Mn2FePtPd4 (Pmm2)

Mn2FePtPd4 was modelled from Mn2CoPtNi4 (Pmm2; itself made from MnNi3 by substitution) by replacing Co by Fe, then replacing Ni by Pd.

How was it computed?
The geometry is from PBEsol (GPAW, 600 eV cutoff) under symmetry constraints. Values from the machine-learned potential MACE-MPA-0 and r2SCAN (VASP) follow a separate relaxation.

Computing times, on virtual CPUs of a shared server
Method | k-points | One run
PBEsol (GPAW) | 10×10×5 | 5.3 min on 8 CPUs
r2SCAN (VASP) | 10×10×5 | not given
MACE-MPA-0 | n/a | under 1 s on 1 CPU
One run is the wall time to compute the 8-atom cell from scratch, at fixed geometry with those k-points, plus any analysis of its bands, orbitals and charges, which differs between methods.

The density of states is a broadened average over interpolated bands, and can be 20% or more from the value at the Fermi level itself. The formation energy's elemental references include antiferromagnetic fcc Mn. Bulk Mn2FePtPd4 was computed with parallel spins. At its relaxed geometry under PBEsol, one antiparallel start ends about 105 meV per magnetic atom lower, so the moment, gap and stability given are not the ground state's.

Where are the atoms?
The crystal is orthorhombic (Pmm2). Its primitive cell in extended XYZ format, in Å:
8
Lattice="0 0 3.9095 3.9017 0 0 0 7.4165 0" pbc="T T T"
Mn 0 7.414 0
Mn 0 3.702 0
Fe 1.951 3.711 1.955
Pd 1.951 0.006 1.955
Pd 0 1.945 1.955
Pd 1.951 1.935 0
Pd 0 5.489 1.955
Pt 1.951 5.464 0

What does the calculation predict?
Formation energy (eV/atom): PBEsol gives −0.137, MACE-MPA-0 gives −0.243
Spin moment per atom (μB): PBEsol gives 1.51, r2SCAN gives 1.64
Volume per atom (Å³): PBEsol gives 14.14, MACE-MPA-0 gives 14.88, r2SCAN gives 14.72
Bulk modulus (GPa): MACE-MPA-0 gives 154
Density of states at E_F (states/eV per atom): PBEsol gives 0.86, r2SCAN gives 0.50

It has no band gap in PBEsol, and the states at the Fermi level are mainly Pd d, Fe d and Mn d.

What is known of its stability?
At 0 K, MACE-MPA-0 finds no imaginary vibration in a supercell of 32 atoms.